Hf3ZrC3P (Pmmm)

This crystal was built from Hf3ZrC3N (Pmmm; itself made from HfC by substitution) by replacing N by P.

r2SCAN: meta-GGA DFT (VASP), gave the structure
PBE: plane-wave DFT (VASP), relaxed for itself
MACE-MPA-0: machine-learned potential, relaxed for itself

Computing times, on virtual CPUs of a shared server
Method | k-points | One run
r2SCAN (VASP) | 12×9×6 | 3.3 min on 8 CPUs
PBE (VASP) | 12×9×6 | 3.8 min on 2 CPUs
rSCAN (VASP) | 12×9×6 | 3 min on 8 CPUs
MACE-MPA-0 | n/a | under 1 s on 1 CPU
One run is the wall time to compute the 8-atom cell from scratch, at fixed geometry with those k-points, plus any analysis of its bands, orbitals and charges, which differs between methods.

The density of states is a broadened average over interpolated bands, and can be 20% or more from the value at the Fermi level itself. The formation energy's elemental references include diamond-cubic C and orthorhombic P.

The crystal is orthorhombic (Pmmm). Its primitive cell in POSCAR format:
Hf3ZrC3P
1.0
3.3648 0 0
0 4.8424 0
0 0 6.8446
C P Zr Hf
3 1 1 3
Direct
0.5 0 0.742
0 0.5 0.5
0.5 0 0.258
0 0.5 0
0 0 0
0.5 0.5 0.7238
0 0 0.5
0.5 0.5 0.2762

Formation energy (eV/atom): r2SCAN gives −1.096, PBE gives −0.947, MACE-MPA-0 gives −0.942
Volume per atom (Å³): r2SCAN gives 13.94, PBE gives 14.03, MACE-MPA-0 gives 13.95
Bulk modulus (GPa): MACE-MPA-0 gives 203
Density of states at E_F (states/eV per atom): r2SCAN gives 0.19, PBE gives 0.22

It has no band gap in r2SCAN, and the states at the Fermi level are mainly Hf d and C p.

At 0 K, MACE-MPA-0 finds no imaginary vibration in a supercell of 32 atoms.